Ba2NiAgN (P4/mmm)

The starting structure is a calculated one from the Alexandria database (agm001610718).

How was it computed?
We optimised the atoms and lattice with plane-wave r2SCAN in our DFT code, keeping the symmetry. For comparison we relaxed it with the hybrid HSE06 (our DFT code).

Computing times, on virtual CPUs of a shared AMD EPYC server
Method | k-points | One run
r2SCAN (our DFT code) | 6×6×10 | 49 s on 1 CPU
r2SCAN (our DFT code, second run) | 6×6×10 | 28 s on 1 CPU
HSE06 (our DFT code) | 5×5×8 | 45 s on 2 CPUs
One run is the wall time to compute the 5-atom cell from scratch, at fixed geometry with those k-points, plus any analysis of its bands, orbitals and charges, which differs between methods.

The properties listed below are for a state with no moment on Ni. The plasma energy is the unscreened one, from the bands' slopes on the Fermi surface, which was sampled on a fine grid of its own, and not on the k-mesh. It is not the plasmon's energy, which is shifted by transitions between bands. Among metals that have been measured, Drude fits to optical data mostly come within 10% of such values for simple and noble metals. They are up to about 40% lower for transition metals and their compounds, and lower still for strongly correlated ones. The mean over directions is a root mean square. The product ρλ of resistivity and mean free path follows from the Fermi surface alone, which was sampled on a fine grid of its own, and not on the k-mesh. It assumes one mean free path λ for all electrons, and gives neither ρ nor λ by itself. The smaller it is, the less resistivity a thin film's or wire's surfaces add. As a guide to real films it is rough: among metals that have been measured, fits to resistivity against thickness match it for some, and are larger for most, at times tenfold. The mean over directions is a harmonic one, and can be far from the value in any one direction: here the values in the basal plane and along c differ by a factor of up to 2.3. HSE06 tends to make a metal's bands too wide and its moments too large, so a GGA is often nearer to measurement.

Where are the atoms?
Tetragonal, P4/mmm (No. 123), with a = 5.796 Å, c = 3.568 Å
N 1b (0, 0, 1/2)
Ni 1a (0, 0, 0)
Ag 1c (1/2, 1/2, 0)
Ba 2e (0, 1/2, 1/2)

What does the calculation predict?
Formation energy (eV/atom): r2SCAN gives −0.416, HSE06 gives −0.293
Volume per atom (Å³): r2SCAN gives 23.97, HSE06 gives 24.04
Drude plasma energy (mean over directions), in eV: r2SCAN gives 3.34
Resistivity times mean free path, ρλ (mean over directions), in 10⁻¹⁶ Ω m²: r2SCAN gives 22.8

It has no band gap in r2SCAN. It has none in HSE06 either.

What is known of its stability?
At 0 K, PBEsol in our DFT code finds an imaginary vibration in a supercell of 80 atoms, which may only come from too few k-points, though SOGGA in the program VASP finds no imaginary vibration at the zone centre.